Relaxed structures from a DFT study of vanadium (V, which isn't a vacancy) on Ca's site in CaF2 (Fm-3m)

They can include metastable forms and reference structures, such as a clean host or a free molecule. Learned potentials proposed many of the starting structures, and made any amorphous part.

A periodic cell (Ca38F78V, charge +1, atomic moments summing to 1.9 μB), relaxed in r2SCAN:
117
Lattice="-8.1575 5.4383 8.1575 -8.1575 -8.1575 5.4383 8.1575 5.4383 8.1575" pbc="T T T"
V 0 0.001 0
F -1.225 -1.222 1.225
Ca -2.711 -0.001 2.712
F -1.363 -1.36 4.03
F -1.362 1.366 4.028
F 1.362 1.364 4.021
F -4.088 -4.087 4.086
F -4.071 -1.357 4.072
F -4.069 1.351 4.069
Ca -5.448 -5.445 5.438
Ca -2.722 -2.723 5.441
Ca -5.438 -0.002 5.433
Ca 0 -0.001 5.422
Ca -2.727 2.722 5.43
Ca 2.725 2.721 5.428
F -6.935 -6.934 6.663
F -6.794 -4.126 6.799
F -4.089 -4.086 6.797
F -6.805 -1.36 6.798
F -4.08 -1.359 6.796
F -1.354 -1.359 6.798
F -6.796 1.407 6.794
F -4.091 1.369 6.8
F -1.362 1.359 6.772
F 1.36 1.359 6.773
F -4.135 4.076 6.792
F -1.378 4.083 6.796
F 1.378 4.083 6.794
F 4.13 4.076 6.793
F -6.936 4.214 6.934
Ca -8.158 -5.44 8.15
Ca -0.001 2.719 8.148
Ca -5.437 -2.715 8.162
Ca -8.157 0.017 8.157
Ca -2.723 0.006 8.152
Ca -5.449 2.727 8.156
Ca -2.741 5.438 8.156
Ca 2.74 5.439 8.158
F -6.929 4.207 9.391
F -9.513 -4.079 9.509
F -6.803 -4.079 9.51
F -4.07 -4.07 9.524
F -4.071 -1.36 9.525
F -9.518 -1.334 9.518
F -6.796 -1.335 9.516
F -9.519 1.416 9.522
F -6.796 1.413 9.524
F -4.088 1.368 9.507
F -1.356 1.351 9.518
F 1.357 1.352 9.514
F -4.132 4.074 9.521
F -1.377 4.076 9.511
F 1.376 4.077 9.513
F 4.135 4.074 9.519
F -1.364 -1.356 9.562
Ca -8.157 -2.711 10.877
Ca -2.71 -2.717 10.882
Ca -10.883 0.01 10.879
Ca -5.432 0.008 10.879
Ca 0.001 -0.008 10.876
Ca -8.157 2.727 10.876
Ca -2.725 2.709 10.874
Ca 2.726 2.712 10.873
Ca -5.448 5.434 10.871
Ca -0.002 5.43 10.876
F -12.29 -1.354 12.233
F -9.533 -1.357 12.239
F -6.781 -1.357 12.243
F -4.024 -1.356 12.232
F -1.361 1.303 12.229
F 1.361 1.308 12.23
F -9.514 1.368 12.238
F -6.801 1.367 12.236
F -4.07 1.35 12.247
F -6.795 4.075 12.194
F -4.087 4.078 12.228
F -1.362 4.053 12.237
F 1.36 4.055 12.235
F -4.089 6.788 12.228
F -1.356 6.798 12.243
F 1.354 6.798 12.244
F -1.224 -1.496 12.37
Ca -8.158 0 13.604
Ca -2.71 -0.008 13.599
Ca -5.436 2.713 13.601
Ca 0 2.702 13.596
Ca -2.721 5.434 13.591
Ca -0.003 8.16 13.604
F -1.228 -1.486 14.827
F -12.292 -1.357 14.959
F -9.537 -1.364 14.958
F -6.782 -1.364 14.958
F -4.027 -1.356 14.962
F -1.363 1.316 14.959
F -9.519 1.36 14.978
F -6.797 1.36 14.982
F -4.068 1.35 14.955
F -6.804 4.078 14.955
F -4.079 4.078 14.957
F -1.352 4.079 14.954
F -4.07 6.805 14.954
F -1.364 6.841 14.954
F -1.228 9.645 15.081
Ca -10.885 -0.003 16.322
Ca -5.433 -0.002 16.324
Ca -8.16 2.72 16.331
Ca -2.72 2.723 16.32
Ca -5.436 5.443 16.31
Ca -2.71 8.165 16.311
F -9.521 1.354 17.727
F -6.797 1.354 17.729
F -4.09 1.369 17.684
F -6.795 4.08 17.718
F -4.087 4.078 17.681
F -4.07 6.807 17.665
Ca -5.448 2.723 19.041
F -6.928 3.95 20.519

A periodic cell (Ca38F78V, charge -1, atomic moments summing to 3.3 μB), relaxed in r2SCAN:
117
Lattice="-8.1575 5.4383 8.1575 -8.1575 -8.1575 5.4383 8.1575 5.4383 8.1575" pbc="T T T"
F -1.463 -1.465 1.448
Ca -2.68 -0.002 2.682
F -4.073 -4.079 4.09
F -4.074 -1.357 4.082
F -1.352 -1.356 4.118
F -1.352 1.349 4.12
F 1.357 1.35 4.118
F -4.073 1.36 4.073
Ca -2.708 -2.711 5.435
Ca -5.425 0.006 5.433
Ca -2.71 2.708 5.431
Ca 2.715 2.709 5.43
Ca -5.429 -5.432 5.481
Ca 0.002 -0.004 5.45
F -4.066 -4.067 6.812
F -6.797 -4.029 6.792
F -4.078 -1.357 6.798
F -1.36 -1.362 6.821
F -6.794 -1.345 6.795
F -6.795 1.345 6.792
F -4.076 1.358 6.803
F -1.359 1.359 6.818
F 1.364 1.36 6.819
F -6.702 3.992 6.802
F -4.049 4.074 6.792
F -1.348 4.073 6.795
F 1.352 4.073 6.793
F 4.054 4.076 6.796
F -6.69 -6.695 6.886
Ca -8.156 -5.481 8.118
Ca -5.446 -2.721 8.155
Ca -8.157 -0.003 8.157
Ca -2.725 0.006 8.158
Ca -5.431 2.715 8.2
Ca 0.002 2.719 8.159
Ca -2.71 5.434 8.156
Ca 2.712 5.436 8.157
F -9.516 -4.091 9.51
F -6.796 -4.091 9.51
F -4.083 -4.076 9.516
F -9.515 -1.38 9.52
F -6.796 -1.38 9.517
F -4.089 -1.36 9.514
F -1.384 -1.334 9.503
F -9.514 1.307 9.516
F -6.799 1.308 9.515
F -4.07 1.35 9.534
F -1.358 1.369 9.522
F 1.363 1.369 9.52
F -4.027 4.078 9.516
F -1.344 4.077 9.519
F 1.344 4.078 9.522
F 4.028 4.078 9.514
F -6.693 3.974 9.602
Ca -8.156 2.759 10.841
Ca -5.476 5.436 10.84
Ca -8.155 -2.736 10.862
Ca -2.73 -2.719 10.868
Ca -10.867 -0.001 10.887
Ca -5.446 0 10.886
Ca 0.002 0.01 10.869
Ca -2.723 2.724 10.889
Ca 2.725 2.726 10.889
Ca 0 5.441 10.873
F -12.209 -1.365 12.234
F -9.502 -1.365 12.232
F -6.809 -1.364 12.234
F -4.104 -1.363 12.232
F -1.455 -1.261 12.238
F -9.516 1.362 12.236
F -6.797 1.362 12.233
F -4.082 1.36 12.249
F -1.357 1.385 12.235
F 1.36 1.387 12.237
F -4.081 4.08 12.238
F -1.361 4.091 12.237
F 1.361 4.092 12.235
F -4.08 6.8 12.231
F -1.358 6.796 12.231
F 1.358 6.794 12.234
F -6.801 4.083 12.278
Ca -8.156 0.014 13.588
Ca -2.725 0.007 13.639
Ca -5.447 2.726 13.592
Ca 0.001 2.728 13.598
Ca -2.731 5.445 13.591
Ca 0.001 8.154 13.588
F -12.185 -1.364 14.946
F -4.129 -1.363 14.948
F -9.5 -1.356 14.953
F -6.814 -1.355 14.952
F -1.466 -1.256 15.042
F -9.511 1.361 14.955
F -6.801 1.361 14.957
F -4.088 1.372 14.97
F -1.358 1.41 14.953
F -6.797 4.075 14.976
F -4.078 4.081 14.959
F -1.362 4.094 14.952
F -4.079 6.796 14.959
F -1.361 6.785 14.952
F -1.451 9.431 14.96
Ca -10.881 -0.009 16.309
Ca -5.432 -0.01 16.311
Ca -2.708 2.717 16.315
Ca -5.429 5.444 16.316
Ca -8.158 2.72 16.354
Ca -2.723 8.153 16.358
F -9.541 1.339 17.655
F -6.775 1.337 17.651
F -4.071 1.36 17.676
F -6.773 4.104 17.659
F -4.066 4.077 17.67
F -4.085 6.788 17.696
Ca -5.426 2.718 19.023
F -6.698 4.177 20.393
V -8.156 2.727 20.758

A periodic cell (Ca38F78V, charge -3, atomic moments summing to 3.2 μB), relaxed in r2SCAN:
117
Lattice="-8.1575 5.4383 8.1575 -8.1575 -8.1575 5.4383 8.1575 5.4383 8.1575" pbc="T T T"
F -1.478 -1.496 1.464
Ca -2.675 -0.023 2.669
F -4.004 1.285 4.004
F -4.077 -4.075 4.085
F -4.077 -1.369 4.086
F -1.341 -1.371 4.12
F -1.334 1.34 4.127
F 1.375 1.35 4.107
Ca -5.418 -5.481 5.445
Ca -2.729 -2.712 5.433
Ca 0.014 0 5.445
Ca -5.437 0.114 5.437
Ca -2.794 2.694 5.428
Ca 2.731 2.716 5.455
F -5.501 2.804 5.534
F -6.785 -4.092 6.797
F -4.066 -4.08 6.809
F -6.783 -1.411 6.805
F -4.081 -1.384 6.798
F -1.363 -1.352 6.784
F -3.97 1.254 6.839
F -1.321 1.352 6.822
F 1.377 1.357 6.822
F -3.837 4.111 6.837
F -1.29 4.072 6.81
F 1.352 4.071 6.803
F 3.978 4.095 6.825
F -6.765 -6.754 6.871
F -6.841 1.194 6.877
Ca -5.45 2.772 7.984
V -7.239 5.276 8.002
Ca -8.175 -5.472 8.145
Ca -5.432 -2.736 8.151
Ca -8.159 -0.033 8.19
Ca -2.706 -0.017 8.181
Ca 0.002 2.718 8.165
Ca -2.723 5.459 8.189
F -9.494 -4.105 9.52
F -6.791 -4.099 9.521
F -4.088 -4.088 9.523
F -9.509 -1.409 9.537
F -6.785 -1.401 9.528
F -4.082 -1.378 9.511
F -1.351 -1.343 9.474
F -9.525 1.275 9.541
F -6.795 1.318 9.541
F -4.053 1.337 9.538
F -1.35 1.37 9.529
F 1.364 1.372 9.526
F -1.351 4.078 9.527
F 1.34 4.084 9.529
F 4.026 4.081 9.516
F -4.032 4.059 9.561
F -6.787 4.024 9.668
Ca -8.174 2.706 10.847
Ca -8.159 -2.753 10.883
Ca -2.686 -2.726 10.901
Ca -10.889 -0.024 10.88
Ca -5.431 0.006 10.862
Ca -0.017 -0.028 10.894
Ca -2.72 2.709 10.882
Ca 2.718 2.733 10.892
Ca -5.419 5.425 10.86
Ca -0.02 5.444 10.886
F -1.488 -1.246 12.137
F -9.497 -1.363 12.243
F -6.819 -1.36 12.228
F -4.135 -1.358 12.236
F -12.191 -1.334 12.233
F 1.369 -1.214 12.2
F -9.529 1.348 12.239
F -6.792 1.353 12.232
F -4.076 1.36 12.238
F -1.348 1.407 12.249
F 1.372 1.398 12.245
F -1.357 4.087 12.244
F 1.366 4.087 12.243
F 1.302 6.728 12.167
F -1.378 6.798 12.243
F -6.787 4.069 12.285
F -4.06 4.076 12.256
F -4.077 6.798 12.258
Ca -5.456 -2.704 13.607
Ca -8.147 0.01 13.595
Ca -2.702 -0.036 13.607
Ca -5.427 2.711 13.598
Ca 0.025 2.722 13.597
Ca -2.693 5.461 13.609
Ca 0.169 8.271 13.724
F -1.65 9.259 14.709
F -4.131 -1.358 14.949
F -6.815 -1.347 14.949
F -9.516 1.368 14.914
F -6.789 1.363 14.912
F -4.073 1.364 14.938
F -1.338 1.388 14.949
F -1.344 4.056 14.948
F -12.18 -1.33 15.005
F -9.497 -1.341 14.964
F -6.779 4.09 14.96
F -4.068 4.083 14.953
F -1.356 6.696 15.001
F -4.082 6.787 14.967
F -1.456 -1.268 15.054
Ca -8.161 2.745 16.297
Ca -2.697 2.721 16.294
Ca -5.426 5.425 16.35
Ca -2.687 8.154 16.312
Ca -10.842 0.017 16.352
Ca -5.436 -0.001 16.425
F -6.849 1.428 17.52
F -9.525 1.412 17.582
F -3.972 1.397 17.579
F -6.79 4.103 17.662
F -4.048 4.09 17.654
F -4.086 6.801 17.698
Ca -5.452 2.533 19.096

A periodic cell (Ca38F78V, charge -2, atomic moments summing to 3.6 μB), relaxed in r2SCAN:
117
Lattice="-8.1575 5.4383 8.1575 -8.1575 -8.1575 5.4383 8.1575 5.4383 8.1575" pbc="T T T"
F -1.455 -1.473 1.459
Ca -2.678 -0.012 2.695
F -4.079 -4.077 4.097
F -4.083 -1.358 4.093
F -1.353 -1.367 4.126
F -4.051 1.333 4.057
F -1.355 1.347 4.136
F 1.365 1.341 4.134
Ca -2.726 -2.713 5.438
Ca 2.725 2.7 5.448
Ca -5.431 -5.467 5.482
Ca -0.002 -0.001 5.457
Ca -5.447 0.063 5.457
Ca -2.772 2.718 5.457
F -5.751 3.031 5.753
F -6.797 -4.069 6.799
F -4.067 -4.078 6.821
F -6.799 -1.409 6.803
F -4.089 -1.371 6.804
F -1.381 -1.348 6.81
F -4.032 1.307 6.837
F -1.35 1.361 6.83
F 1.368 1.352 6.832
F -1.3 4.069 6.809
F 1.375 4.065 6.804
F 4.059 4.068 6.804
F -6.697 -6.727 6.899
F -6.884 1.193 6.868
F -3.908 4.155 6.87
Ca -8.156 -5.498 8.137
Ca -5.49 2.767 8.063
Ca -5.445 -2.735 8.155
Ca -8.185 -0.044 8.186
Ca -2.732 0.004 8.176
Ca 0.006 2.712 8.168
Ca 2.723 5.436 8.159
Ca -2.68 5.459 8.189
F -9.503 -4.106 9.52
F -6.789 -4.109 9.522
F -4.084 -4.087 9.526
F -9.53 -1.412 9.54
F -6.798 -1.41 9.525
F -4.085 -1.373 9.517
F -1.381 -1.34 9.514
F -9.535 1.281 9.536
F -6.817 1.277 9.519
F -4.087 1.363 9.521
F -1.356 1.36 9.533
F 1.363 1.365 9.532
F -4.007 4.09 9.533
F -1.332 4.07 9.53
F 1.356 4.075 9.525
F 4.035 4.07 9.52
F -6.634 3.907 9.692
Ca -8.151 2.731 10.842
Ca -8.152 -2.756 10.876
Ca -2.706 -2.735 10.88
Ca -10.892 -0.028 10.899
Ca -5.44 0.003 10.862
Ca 0.011 -0.016 10.884
Ca -2.733 2.714 10.876
Ca 2.721 2.723 10.901
Ca -5.457 5.417 10.852
Ca 0.001 5.428 10.878
F -9.489 -1.363 12.24
F -6.793 -1.37 12.228
F -4.076 -1.369 12.229
F -1.37 -1.352 12.243
F -4.074 1.347 12.239
F -9.527 1.351 12.245
F -6.79 1.352 12.213
F -1.358 1.355 12.239
F 1.362 1.377 12.245
F -1.361 4.073 12.241
F 1.36 4.076 12.247
F 1.343 6.735 12.174
F -1.349 6.79 12.245
F -12.213 -1.352 12.255
F -6.808 4.078 12.311
F -4.07 4.073 12.252
F -4.069 6.795 12.252
Ca -8.141 0.012 13.585
Ca -2.698 -0.032 13.623
Ca -5.438 2.715 13.59
Ca 0.009 2.711 13.598
Ca -2.709 5.447 13.604
Ca 0.123 8.165 13.597
F -6.802 -1.362 14.937
F -4.118 -1.37 14.95
F -9.52 1.365 14.946
F -6.796 1.362 14.884
F -4.074 1.354 14.943
F -12.173 -1.352 14.979
F -9.482 -1.341 14.973
F -1.444 -1.287 15.042
F -1.347 1.384 14.951
F -6.796 4.081 14.98
F -4.076 4.073 14.962
F -1.363 4.068 14.951
F -4.085 6.781 14.974
F -1.38 6.774 14.968
F -1.46 9.443 14.958
Ca -10.858 -0.003 16.337
Ca -8.182 2.743 16.312
Ca -2.707 2.703 16.307
Ca -5.43 5.421 16.34
Ca -5.437 -0.003 16.352
Ca -2.703 8.142 16.355
F -6.847 1.405 17.462
F -4.014 1.371 17.615
F -9.541 1.353 17.662
F -6.789 4.102 17.671
F -4.073 4.06 17.675
F -4.089 6.783 17.706
Ca -5.446 2.59 19.035
F -6.725 4.175 20.394
V -7.987 2.546 20.831

A periodic cell (Ca38F78V, atomic moments summing to 2.8 μB), relaxed in r2SCAN:
117
Lattice="-8.1575 5.4383 8.1575 -8.1575 -8.1575 5.4383 8.1575 5.4383 8.1575" pbc="T T T"
V 0 0 0
F -1.3 -1.3 1.197
Ca -2.682 0.001 2.684
F -1.35 -1.349 4.023
F -4.07 -4.072 4.082
F -4.062 -1.346 4.066
F -4.063 1.357 4.062
F -1.362 1.366 4.058
F 1.352 1.359 4.141
Ca -2.713 -2.71 5.424
Ca -5.433 0.013 5.43
Ca -0.001 0 5.441
Ca -2.727 2.721 5.433
Ca -5.43 -5.43 5.471
Ca 2.706 2.721 5.45
F -9.351 -6.86 6.736
F -4.067 -4.059 6.804
F -6.794 -4.012 6.8
F -1.36 -1.355 6.792
F -6.799 -1.325 6.794
F -4.074 -1.344 6.785
F -6.796 1.394 6.791
F -4.094 1.382 6.8
F -1.369 1.362 6.792
F 1.35 1.353 6.828
F -4.135 4.084 6.798
F -1.385 4.079 6.801
F 1.329 4.083 6.808
F 4.018 4.082 6.802
F -6.663 -6.662 6.935
Ca -8.127 -5.429 8.165
Ca -5.436 -2.695 8.159
Ca -8.159 0.008 8.155
Ca -2.727 0.01 8.158
Ca -0.009 2.709 8.169
Ca -5.475 2.757 8.155
Ca 2.725 5.438 8.159
F -9.519 -4.071 9.525
F -6.792 -4.056 9.526
F -4.084 -4.084 9.509
F -1.363 -1.356 9.533
F -9.525 -1.348 9.518
F -6.8 -1.329 9.522
F -4.081 -1.349 9.514
F -1.363 1.344 9.534
F 1.349 1.341 9.539
F -9.521 1.387 9.513
F -6.8 1.419 9.515
F -4.094 1.375 9.507
F -4.106 4.077 9.521
F -1.37 4.072 9.518
F 1.368 4.069 9.519
F 4.106 4.074 9.519
F -6.858 4.247 9.457
Ca -8.156 2.756 10.84
Ca -8.164 -2.711 10.881
Ca -2.723 -2.75 10.868
Ca -10.884 0.008 10.875
Ca -5.429 0.011 10.878
Ca -0.001 -0.036 10.913
Ca -2.728 2.709 10.875
Ca 2.727 2.711 10.879
Ca 0.007 5.43 10.872
Ca -5.434 5.469 10.886
F -12.263 -1.355 12.234
F -6.788 -1.353 12.235
F -4.051 -1.358 12.232
F -9.525 -1.35 12.234
F -4.063 1.345 12.246
F -1.358 1.3 12.239
F 1.364 1.333 12.24
F -9.507 1.379 12.215
F -6.795 1.375 12.219
F -1.357 4.049 12.231
F -6.794 4.076 12.22
F -4.076 4.068 12.24
F 1.368 4.067 12.235
F -4.073 6.804 12.244
F -1.365 6.776 12.227
F 1.362 6.791 12.228
F -1.3 -1.527 12.296
Ca -10.882 -2.718 13.594
Ca -8.148 0.01 13.584
Ca -2.683 -0.038 13.599
Ca -5.431 2.709 13.595
Ca 0.002 2.712 13.598
Ca -2.721 5.414 13.594
Ca -0.03 8.149 13.588
F -1.493 9.382 14.818
F -9.486 -1.363 14.945
F -9.507 1.367 14.925
F -4.09 6.779 14.95
F -12.175 -1.362 14.951
F -6.772 -1.359 14.952
F -4.022 -1.364 14.956
F -4.063 1.337 14.953
F -1.361 1.325 14.962
F -6.788 1.357 14.962
F -1.358 4.045 14.959
F -6.797 4.074 14.962
F -4.083 4.064 14.968
F -1.363 6.731 14.953
F 1.195 9.58 15.017
Ca -10.863 -0.001 16.303
Ca -5.43 -0.001 16.32
Ca -8.156 2.72 16.312
Ca -2.724 2.706 16.323
Ca -5.444 5.429 16.33
Ca -2.727 8.15 16.282
F -9.509 1.36 17.612
F -6.795 1.353 17.695
F -4.094 1.362 17.692
F -6.807 4.069 17.73
F -4.096 4.066 17.687
F -4.087 6.791 17.671
Ca -5.475 2.719 19.069
F -6.857 4.019 20.556

A periodic cell (Ca38F78V, charge +2, atomic moments summing to 1 μB), relaxed in r2SCAN:
117
Lattice="-8.1575 5.4383 8.1575 -8.1575 -8.1575 5.4383 8.1575 5.4383 8.1575" pbc="T T T"
F -1.313 -0.791 1.261
Ca -2.814 -0.021 2.813
F -1.377 -1.375 4.035
F -1.377 1.365 3.955
F 1.369 1.383 4.014
F -4.079 -4.086 4.091
F -4.108 -1.377 4.107
F -4.106 1.363 4.106
Ca -5.423 -5.418 5.446
Ca -5.462 -0.01 5.45
Ca 0.002 -0.001 5.411
Ca -2.716 2.727 5.429
Ca 2.719 2.728 5.439
Ca -2.723 -2.731 5.469
F -1.36 1.359 6.733
F -6.802 -4.172 6.794
F -4.089 -4.078 6.803
F -6.821 -1.358 6.8
F -4.087 -1.357 6.798
F -1.349 -1.357 6.795
F -4.093 1.364 6.796
F 1.352 1.36 6.759
F -6.802 1.457 6.803
F -4.115 4.061 6.779
F -1.371 4.088 6.798
F 1.407 4.093 6.798
F 4.201 4.086 6.785
F -6.801 4.587 6.932
Ca -5.461 -2.707 8.148
Ca -2.725 0.016 8.128
Ca -0.002 2.732 8.131
Ca -8.16 -5.394 8.183
Ca -8.161 0.029 8.17
Ca -5.429 2.707 8.155
Ca -2.749 5.438 8.156
Ca 2.751 5.439 8.161
F -7.228 3.969 9.154
F -9.508 -4.06 9.524
F -6.808 -4.06 9.519
F -4.106 -4.08 9.492
F -9.517 -1.299 9.527
F -6.809 -1.337 9.517
F -4.106 -1.34 9.494
F -1.379 -1.341 9.55
F -6.787 1.389 9.55
F -4.079 1.37 9.505
F -1.36 1.368 9.492
F 1.35 1.351 9.489
F -9.524 1.49 9.54
F -4.195 4.081 9.529
F -1.408 4.075 9.505
F 1.367 4.073 9.505
F 4.122 4.061 9.533
Ca -2.808 -2.697 10.783
Ca -0.003 0.026 10.832
Ca -8.159 -2.694 10.891
Ca -10.884 0.017 10.889
Ca -5.448 0.013 10.882
Ca -8.157 2.685 10.932
Ca -2.73 2.702 10.868
Ca 2.706 2.708 10.873
Ca -0.004 5.411 10.864
Ca -5.359 5.445 10.963
F -12.349 -1.359 12.231
F -9.559 -1.357 12.249
F -4.027 -1.341 12.223
F -1.367 1.233 12.215
F 1.369 1.331 12.209
F -4.083 1.363 12.241
F -1.363 4.019 12.233
F -6.785 4.081 12.157
F 1.346 4.057 12.237
F -1.355 6.775 12.232
F 1.347 6.778 12.237
F -1.275 -1.917 12.296
F -6.783 -1.355 12.252
F -9.516 1.35 12.27
F -6.806 1.365 12.27
F -4.062 4.064 12.255
F -4.059 6.801 12.268
F 0.956 -1.249 12.615
V -16.292 -2.717 13.595
Ca -8.159 -0.015 13.628
Ca -2.741 0.028 13.594
Ca -5.439 2.71 13.62
Ca -0.005 2.692 13.586
Ca -2.706 5.418 13.611
Ca -0.004 8.106 13.566
F -0.894 -1.2 14.501
F -14.989 -1.865 14.859
F -1.383 6.809 14.949
F -9.534 -1.371 14.96
F -6.754 -1.373 14.959
F -3.961 -1.36 14.974
F -12.279 -1.344 14.976
F -4.083 1.349 14.951
F -9.517 1.359 15.018
F -6.806 1.36 15.006
F -1.381 1.351 14.969
F -6.811 4.078 14.961
F -4.083 4.078 14.961
F -1.34 4.08 14.956
F -4.084 6.811 14.965
F -0.882 9.367 15.385
Ca -10.875 -0.006 16.324
Ca -5.44 -0.009 16.322
Ca -8.163 2.722 16.347
Ca -2.702 2.74 16.308
Ca -5.437 5.45 16.3
Ca -2.736 8.14 16.32
F -6.79 1.338 17.748
F -4.059 1.359 17.65
F -4.06 4.094 17.661
F -4.079 6.798 17.677
F -9.536 1.351 17.8
F -6.786 4.073 17.766
Ca -5.357 2.713 18.957

A periodic cell (Ca19F40V, charge +3), relaxed in r2SCAN:
60
Lattice="-2.7192 5.4383 8.1575 8.1575 5.4383 2.7192 -8.1575 5.4383 -2.7192" pbc="T T T"
F -6.995 6.137 -1.684
F -4.036 4.118 -1.344
F -4.29 6.806 -1.333
Ca -2.776 2.878 0.035
Ca -0.013 5.447 0.002
Ca -2.856 8.006 0.005
Ca -5.463 5.318 0.067
F -0.968 1.553 0.942
F -0.841 10.07 1.095
F -6.837 6.828 1.207
F 1.378 3.877 1.356
F 1.404 6.578 1.351
F -4.119 6.75 1.426
F -1.372 6.966 1.418
F -3.92 9.487 1.362
F -4.077 4.094 1.453
F -1.374 4.169 1.464
F 1.583 9.156 1.62
Ca 2.823 5.416 2.715
Ca -5.469 8.145 2.714
Ca -0.025 2.857 2.818
Ca -2.732 5.495 2.817
Ca 0.114 8.052 2.81
Ca -2.836 10.9 2.786
F -1.394 9.524 3.877
F -1.432 12.279 3.944
F 1.431 4.112 4.078
F 1.488 6.76 4.102
F 4.241 6.819 4.074
F -6.945 9.486 4.087
F -4.189 9.572 4.069
F -4.167 12.239 4.099
F -1.322 6.815 4.237
F -4.085 6.861 4.173
F 1.307 9.515 4.186
F -1.353 4.092 4.304
F -9.706 10.013 4.605
Ca -2.734 8.325 5.325
Ca 0.111 5.455 5.406
Ca -5.546 10.886 5.444
Ca -0.026 10.933 5.37
Ca -2.791 13.532 5.39
Ca 2.713 8.189 5.458
F -1.361 9.585 6.72
F 1.326 12.236 6.732
F 1.242 6.826 6.81
F -4.068 9.489 6.806
F 1.336 9.547 6.787
F -4.164 12.284 6.801
F -1.396 12.401 6.77
F -4.018 6.625 6.88
F 4.073 9.536 6.899
F -1.744 6.915 7.008
V -2.852 5.687 7.968
Ca 2.636 10.903 8.049
Ca 0.041 8.256 8.112
Ca 0.047 13.518 8.248
F 1.496 9.505 9.496
F 1.488 12.251 9.528
F 4.348 9.802 9.672

A periodic cell (Ca38F78V, charge +3), relaxed in r2SCAN:
117
Lattice="-8.1575 5.4383 8.1575 -8.1575 -8.1575 5.4383 8.1575 5.4383 8.1575" pbc="T T T"
F -0.828 -0.845 1.112
Ca -2.797 0.017 2.839
F -1.349 -1.36 3.942
F -1.381 1.399 3.95
F 1.357 1.362 3.885
F -4.034 -4.039 4.06
F -4.08 -1.341 4.097
F -4.097 1.375 4.116
Ca -5.347 -5.339 5.403
Ca 0.004 0.007 5.416
Ca 2.714 2.693 5.384
Ca -2.68 -2.713 5.454
Ca -5.447 0.002 5.467
Ca -2.737 2.743 5.459
F -1.353 1.371 6.724
F 1.364 1.358 6.711
F -6.804 -4.228 6.77
F -4.067 -4.067 6.774
F -6.811 -1.358 6.791
F -4.073 -1.363 6.784
F -1.336 -1.356 6.788
F -4.069 1.353 6.819
F -6.793 1.521 6.812
F -4.218 4.074 6.802
F -1.394 4.102 6.79
F 1.427 4.091 6.773
F 4.199 4.061 6.759
F -6.994 4.545 7.339
Ca -5.455 -2.716 8.129
Ca -2.709 0.003 8.123
Ca 0.027 2.762 8.088
Ca -8.186 -5.319 8.238
Ca -8.143 0.023 8.163
Ca -5.357 2.64 8.278
F -1.342 1.398 9.442
F 1.389 1.406 9.444
F -6.808 -4.069 9.515
F -4.111 -4.105 9.462
F -9.525 -4.022 9.541
F -6.795 -1.396 9.509
F -4.098 -1.374 9.475
F -9.501 -1.265 9.521
F -6.788 1.23 9.546
F -9.501 1.573 9.536
F -3.965 4.074 9.516
F -1.291 4.081 9.489
F 1.469 4.089 9.488
F 4.301 4.087 9.505
F -1.365 -1.343 9.588
F -4.029 1.311 9.555
F -6.549 3.76 9.792
Ca -2.833 -2.73 10.739
Ca 0.014 0.148 10.726
Ca 0.031 5.398 10.844
Ca -8.147 -2.678 10.901
Ca -10.835 0.046 10.886
Ca -5.426 -0.031 10.892
Ca -2.684 2.717 10.864
Ca 2.757 2.744 10.857
Ca -5.379 5.311 10.931
Ca -8.029 2.628 10.995
F -3.966 -1.356 12.228
F -12.333 -1.326 12.223
F -9.539 -1.346 12.247
F -1.34 1.243 12.213
F 1.403 1.328 12.176
F -4.086 1.383 12.244
F -1.328 4.019 12.23
F 1.382 4.051 12.231
F -1.356 6.749 12.207
F -4.068 6.762 12.234
F 1.36 6.774 12.231
F -1.307 -1.594 12.288
F -6.755 -1.374 12.266
F -9.478 1.348 12.292
F -6.749 1.312 12.325
F -4.046 4.032 12.263
F 0.964 -1.281 12.436
F -6.788 4.077 12.374
V -0.145 -2.498 13.402
Ca -0.027 8.038 13.507
Ca -10.884 -2.714 13.596
Ca -5.373 -2.715 13.586
Ca -2.816 0.14 13.598
Ca 0.013 2.704 13.58
Ca -2.711 5.4 13.577
Ca -8.143 -0.022 13.652
Ca -5.447 2.724 13.664
F -1.023 -1.215 14.517
F -15.179 -2.009 14.637
F -12.388 -1.355 14.95
F -1.332 4.096 14.947
F -4.087 6.783 14.929
F -1.369 6.872 14.942
F -9.545 -1.373 14.958
F -6.72 -1.37 14.965
F -3.92 -1.339 14.977
F -9.515 1.358 15.027
F -4.095 1.378 14.996
F -1.383 1.36 14.969
F -4.069 4.088 14.971
F -6.809 1.356 15.076
F -6.817 4.076 15.052
F -1.106 9.745 15.131
Ca -10.899 -0.038 16.299
Ca -5.431 0 16.348
Ca -2.697 2.775 16.324
Ca -5.436 5.444 16.292
Ca -2.791 8.056 16.273
Ca -8.165 2.718 16.369
F -4.063 1.38 17.67
F -4.049 4.113 17.675
F -4.073 6.798 17.662
F -9.542 1.328 17.784
F -6.778 4.096 17.805
F -6.793 1.357 17.889
Ca -5.323 2.747 18.961
